Relaxed structures: AuCu

Biaxial strain was applied to AuCu in the (100) plane. Positive strain is tensile. The atoms and the rest of the lattice relaxed, so that the only stress is the imposed one.

AuCu (P4/mmm), relaxed in r2SCAN (our DFT code):
{"group": "P4/mmm", "cell": {"a": 2.858, "c": 3.557}, "sites": [["Au", "1d", 0.5, 0.5, 0.5], ["Cu", "1a", 0, 0, 0]]}

AuCu (P4/mmm), relaxed in rev-vdW-DF2 (VASP):
{"group": "P4/mmm", "cell": {"a": 2.861, "c": 3.586}, "sites": [["Au", "1d", 0.5, 0.5, 0.5], ["Cu", "1a", 0, 0, 0]]}

AuCu (P4/mmm), relaxed in r2SCAN+SOC (our DFT code):
{"group": "P4/mmm", "cell": {"a": 2.844, "c": 3.568}, "sites": [["Au", "1d", 0.5, 0.5, 0.5], ["Cu", "1a", 0, 0, 0]]}

AuCu (P4/mmm), relaxed in optB88-vdW (CP2K):
{"group": "P4/mmm", "cell": {"a": 2.886, "c": 3.633}, "sites": [["Au", "1d", 0.5, 0.5, 0.5], ["Cu", "1a", 0, 0, 0]]}

AuCu (P4/mmm), -1.5% biaxial strain in the (100) plane, relaxed in r2SCAN (our DFT code):
{"group": "Pmmm", "cell": {"a": 2.815, "b": 2.929, "c": 3.504}, "sites": [["Au", "1h", 0.5, 0.5, 0.5], ["Cu", "1a", 0, 0, 0]]}

AuCu (P4/mmm), -1.5% biaxial strain in the (100) plane, relaxed in PBEsol (Quantum ESPRESSO):
{"group": "Pmmm", "cell": {"a": 2.78, "b": 2.888, "c": 3.501}, "sites": [["Au", "1h", 0.5, 0.5, 0.5], ["Cu", "1a", 0, 0, 0]]}

AuCu (P4/mmm), -1.5% biaxial strain in the (100) plane, relaxed in rev-vdW-DF2 (VASP):
{"group": "Pmmm", "cell": {"a": 2.817, "b": 2.927, "c": 3.533}, "sites": [["Au", "1h", 0.5, 0.5, 0.5], ["Cu", "1a", 0, 0, 0]]}

AuCu (P4/mmm), -1.5% biaxial strain in the (100) plane, relaxed in r2SCAN+SOC (our DFT code):
{"group": "Pmmm", "cell": {"a": 2.804, "b": 2.915, "c": 3.507}, "sites": [["Au", "1h", 0.5, 0.5, 0.5], ["Cu", "1a", 0, 0, 0]]}

AuCu (P4/mmm), -1.5% biaxial strain in the (100) plane, relaxed in optB88-vdW (CP2K):
{"group": "Pmmm", "cell": {"a": 2.843, "b": 2.957, "c": 3.579}, "sites": [["Au", "1h", 0.5, 0.5, 0.5], ["Cu", "1a", 0, 0, 0]]}

AuCu (P4/mmm), -3% biaxial strain in the (100) plane, relaxed in r2SCAN (our DFT code):
{"group": "Pmmm", "cell": {"a": 2.772, "b": 3.026, "c": 3.451}, "sites": [["Au", "1h", 0.5, 0.5, 0.5], ["Cu", "1a", 0, 0, 0]]}

AuCu (P4/mmm), -3% biaxial strain in the (100) plane, relaxed in PBEsol (Quantum ESPRESSO):
{"group": "Pmmm", "cell": {"a": 2.738, "b": 2.984, "c": 3.447}, "sites": [["Au", "1h", 0.5, 0.5, 0.5], ["Cu", "1a", 0, 0, 0]]}

AuCu (P4/mmm), -3% biaxial strain in the (100) plane, relaxed in rev-vdW-DF2 (VASP):
{"group": "Pmmm", "cell": {"a": 2.774, "b": 3.023, "c": 3.48}, "sites": [["Au", "1h", 0.5, 0.5, 0.5], ["Cu", "1a", 0, 0, 0]]}

AuCu (P4/mmm), -3% biaxial strain in the (100) plane, relaxed in r2SCAN+SOC (our DFT code):
{"group": "Pmmm", "cell": {"a": 2.762, "b": 3.019, "c": 3.453}, "sites": [["Au", "1h", 0.5, 0.5, 0.5], ["Cu", "1a", 0, 0, 0]]}

AuCu (P4/mmm), -3% biaxial strain in the (100) plane, relaxed in HSE06 (our DFT code):
{"group": "Pmmm", "cell": {"a": 2.711, "b": 2.926, "c": 3.68}, "sites": [["Au", "1h", 0.5, 0.5, 0.5], ["Cu", "1a", 0, 0, 0]]}

AuCu (P4/mmm), -3% biaxial strain in the (100) plane, relaxed in optB88-vdW (CP2K):
{"group": "Pmmm", "cell": {"a": 2.8, "b": 3.056, "c": 3.525}, "sites": [["Au", "1h", 0.5, 0.5, 0.5], ["Cu", "1a", 0, 0, 0]]}

AuCu (P4/mmm), -4.5% biaxial strain in the (100) plane, relaxed in r2SCAN (our DFT code):
{"group": "Pmmm", "cell": {"a": 2.729, "b": 3.109, "c": 3.397}, "sites": [["Au", "1h", 0.5, 0.5, 0.5], ["Cu", "1a", 0, 0, 0]]}

AuCu (P4/mmm), -4.5% biaxial strain in the (100) plane, relaxed in PBEsol (Quantum ESPRESSO):
{"group": "Pmmm", "cell": {"a": 2.696, "b": 3.061, "c": 3.394}, "sites": [["Au", "1h", 0.5, 0.5, 0.5], ["Cu", "1a", 0, 0, 0]]}

AuCu (P4/mmm), -4.5% biaxial strain in the (100) plane, relaxed in rev-vdW-DF2 (VASP):
{"group": "Pmmm", "cell": {"a": 2.731, "b": 3.105, "c": 3.426}, "sites": [["Au", "1h", 0.5, 0.5, 0.5], ["Cu", "1a", 0, 0, 0]]}

AuCu (P4/mmm), -4.5% biaxial strain in the (100) plane, relaxed in r2SCAN+SOC (our DFT code):
{"group": "Pmmm", "cell": {"a": 2.719, "b": 3.098, "c": 3.4}, "sites": [["Au", "1h", 0.5, 0.5, 0.5], ["Cu", "1a", 0, 0, 0]]}

AuCu (P4/mmm), -4.5% biaxial strain in the (100) plane, relaxed in HSE06 (our DFT code):
{"group": "Pmmm", "cell": {"a": 2.669, "b": 3.014, "c": 3.624}, "sites": [["Au", "1h", 0.5, 0.5, 0.5], ["Cu", "1a", 0, 0, 0]]}

AuCu (P4/mmm), -4.5% biaxial strain in the (100) plane, relaxed in optB88-vdW (CP2K):
{"group": "Pmmm", "cell": {"a": 2.756, "b": 3.139, "c": 3.47}, "sites": [["Au", "1h", 0.5, 0.5, 0.5], ["Cu", "1a", 0, 0, 0]]}

AuCu (P4/mmm), -4.5% biaxial strain in the (100) plane, other dimensions held, relaxed in r2SCAN (our DFT code):
{"group": "Pmmm", "cell": {"a": 2.729, "b": 2.858, "c": 3.397}, "sites": [["Au", "1h", 0.5, 0.5, 0.5], ["Cu", "1a", 0, 0, 0]]}

AuCu (P4/mmm), -4.5% biaxial strain in the (100) plane, other dimensions held, relaxed in PBEsol (Quantum ESPRESSO):
{"group": "Pmmm", "cell": {"a": 2.696, "b": 2.823, "c": 3.394}, "sites": [["Au", "1h", 0.5, 0.5, 0.5], ["Cu", "1a", 0, 0, 0]]}

AuCu (P4/mmm), -4.5% biaxial strain in the (100) plane, other dimensions held, relaxed in rev-vdW-DF2 (VASP):
{"group": "Pmmm", "cell": {"a": 2.731, "b": 2.86, "c": 3.426}, "sites": [["Au", "1h", 0.5, 0.5, 0.5], ["Cu", "1a", 0, 0, 0]]}

AuCu (P4/mmm), -4.5% biaxial strain in the (100) plane, other dimensions held, relaxed in r2SCAN+SOC (our DFT code):
{"group": "Pmmm", "cell": {"a": 2.719, "b": 2.847, "c": 3.4}, "sites": [["Au", "1h", 0.5, 0.5, 0.5], ["Cu", "1a", 0, 0, 0]]}

AuCu (P4/mmm), -4.5% biaxial strain in the (100) plane, other dimensions held, relaxed in HSE06 (our DFT code):
{"group": "Pmmm", "cell": {"a": 2.669, "b": 2.795, "c": 3.624}, "sites": [["Au", "1h", 0.5, 0.5, 0.5], ["Cu", "1a", 0, 0, 0]]}

AuCu (P4/mmm), -4.5% biaxial strain in the (100) plane, other dimensions held, relaxed in optB88-vdW (CP2K):
{"group": "Pmmm", "cell": {"a": 2.756, "b": 2.886, "c": 3.47}, "sites": [["Au", "1h", 0.5, 0.5, 0.5], ["Cu", "1a", 0, 0, 0]]}
